Relaxed structures: GeO2

In GeO2, every Ge atom was replaced by Sn or Hf. Each began in the structure of GeO2, and the atoms and the lattice relaxed within its symmetry.

GeO2 (Pbca), relaxed in vdW-DF3-opt1 (Quantum ESPRESSO):
{"group": "Pbca", "cell": {"a": 5.018, "b": 8.842, "c": 5.339}, "sites": [["Ge", "8c", 0.1301, 0.6291, 0.6087], ["O", "8c", 0.0422, 0.2343, 0.6173], ["O", "8c", 0.176, 0.0103, 0.8454]]}

GeO2 (Pbca), relaxed in TPSS (VASP):
{"group": "Pbca", "cell": {"a": 5.01, "b": 8.822, "c": 5.321}, "sites": [["Ge", "8c", 0.131, 0.6292, 0.6083], ["O", "8c", 0.0413, 0.2341, 0.6168], ["O", "8c", 0.1762, 0.0106, 0.8458]]}

SnO2 (Pbca), relaxed in r2SCAN (VASP):
{"group": "Pbca", "cell": {"a": 5.491, "b": 9.649, "c": 5.748}, "sites": [["O", "8c", 0.0312, 0.2345, 0.6204], ["O", "8c", 0.1722, 0.0135, 0.8444], ["Sn", "8c", 0.1409, 0.63, 0.6033]]}

SnO2 (Pbca), relaxed in vdW-DF3-opt1 (Quantum ESPRESSO):
{"group": "Pbca", "cell": {"a": 5.509, "b": 9.677, "c": 5.771}, "sites": [["O", "8c", 0.0319, 0.2356, 0.6229], ["O", "8c", 0.1702, 0.013, 0.8422], ["Sn", "8c", 0.1414, 0.6301, 0.6026]]}

SnO2 (Pbca), relaxed in TPSS (VASP):
{"group": "Pbca", "cell": {"a": 5.547, "b": 9.744, "c": 5.805}, "sites": [["O", "8c", 0.0315, 0.2349, 0.6219], ["O", "8c", 0.1704, 0.0136, 0.8435], ["Sn", "8c", 0.1411, 0.6301, 0.6031]]}

HfO2 (Pbca), relaxed in r2SCAN (VASP):
{"group": "Pbca", "cell": {"a": 5.504, "b": 9.808, "c": 5.727}, "sites": [["Hf", "8c", 0.1453, 0.6296, 0.5982], ["O", "8c", 0.0254, 0.2311, 0.6194], ["O", "8c", 0.1723, 0.014, 0.8462]]}

HfO2 (Pbca), relaxed in vdW-DF3-opt1 (Quantum ESPRESSO):
{"group": "Pbca", "cell": {"a": 5.516, "b": 9.846, "c": 5.744}, "sites": [["Hf", "8c", 0.1452, 0.6298, 0.5978], ["O", "8c", 0.0258, 0.2315, 0.6205], ["O", "8c", 0.1725, 0.0138, 0.8457]]}

HfO2 (Pbca), relaxed in TPSS (VASP):
{"group": "Pbca", "cell": {"a": 5.53, "b": 9.882, "c": 5.758}, "sites": [["Hf", "8c", 0.1455, 0.6297, 0.5975], ["O", "8c", 0.0253, 0.2314, 0.6207], ["O", "8c", 0.1721, 0.0145, 0.8463]]}
